Relaxed structures: ScTaMnCo

In ScTaMnCo, every Mn atom was replaced by V or Fe. Each began in the structure of ScTaMnCo, and the atoms and the lattice relaxed within its symmetry.

ScTaVCo (P4mm), held on the lattice of ScTaMnCo, spin-polarized, relaxed in PBE:
{"group": "P4mm", "cell": {"a": 3.092, "c": 6.215}, "sites": [["Co", "1b", 0.5, 0.5, 0.237], ["Sc", "1a", 0, 0, 0.489], ["Ta", "1a", 0, 0, 0.0078], ["V", "1b", 0.5, 0.5, 0.7661]]}
